Crystal record: Ti2Si2CrC5 (P3m1)

Ti2Si2CrC5 was modelled from Ti2Si2MoC5 (P3m1; itself made from SiC by substitution) by rearranging the Ti and Mo atoms into a pattern of space group P3m1, then replacing Mo by Cr.

The geometry is from r2SCAN (VASP, 520 eV cutoff) under symmetry constraints. Single-point runs followed with the hybrid HSE06 (VASP). Values from PBEsol (GPAW) follow a separate relaxation.

Computing times, on virtual CPUs of a shared Intel Xeon server
Method | k-points | One run
r2SCAN (VASP) | 11×11×2 | not given
PBEsol (GPAW) | 11×11×2 | 2.1 min on 6 CPUs
rSCAN (Quantum ESPRESSO) | 11×11×2 | not given
HSE06 (VASP) | 6×6×1 | not given
PBEsol+DMFT (w2dynamics) | 14×14×4 | not given
One run is the wall time to compute the 10-atom cell from scratch, at fixed geometry with those k-points, plus any analysis of its bands, orbitals and charges, which differs between methods. DMFT's k-points and times are for primitive cells, which can have fewer atoms, and one run covers its bands and all the iterations of its loop.

The formation energy's elemental references include diamond-cubic C. Optical values are for the mean permittivity over polarisations, from direct transitions, broadened by 0.1 eV or more, and lack excitons, local fields and phonons. They have a k-mesh of their own (16×16×4), which can leave them a few per cent off. The onset of absorption is not the band gap. In tests on known crystals, it was typically 23% too low in PBEsol and 8% too low in r2SCAN. The spins were started parallel, and another order may lie lower.

The crystal is trigonal (P3m1). Its primitive cell in POSCAR format:
Ti2Si2CrC5
1.0
3.1903 0 0
-1.5951 2.7629 0
0 0 13.2491
C Si Ti Cr
5 2 2 1
Direct
0 0 0.9499
0.6667 0.3333 0.3353
0.3333 0.6667 0.1494
0 0 0.5513
0.3333 0.6667 0.7657
0 0 0.8071
0.6667 0.3333 0.1913
0 0 0.3951
0.3333 0.6667 0.6069
0.3333 0.6667 0.998

At 0 K, the machine-learned potential PET-OMat-S finds no imaginary vibration in a supercell of 40 atoms.

Band gap (eV): r2SCAN gives 0.39, HSE06 gives 0.93, PBEsol gives 0.00
Formation energy (eV/atom): r2SCAN gives −0.103
Spin moment per atom (μB): r2SCAN gives 0.20, HSE06 gives 0.20, PBEsol gives 0.20
Volume per atom (Å³): r2SCAN gives 11.68, PBEsol gives 11.49
Onset of strong absorption (10 per μm), in eV: r2SCAN gives 0.62
Reflectance at 589 nm (%): r2SCAN gives 35.0, PBEsol gives 38.3

In r2SCAN the valence edge is mainly Cr d; the conduction edge is mainly Ti d. The machine-learned potential PET-OMat-S disagrees on the formation energy, giving 0.021 eV/atom. Dynamical mean-field theory (PBEsol+DMFT in w2dynamics; U = 4.5 eV and J = 0.7 eV on Cr d; U = 3.7 eV and J = 0.57 eV on Ti d) describes the paramagnet at 600 K. Such results depend on U and J. The paramagnet is a bad metal, in which d electrons of Cr scatter too strongly to form quasiparticles, so it has no mass enhancement. It has unscreened d moments of up to 1.8 μB.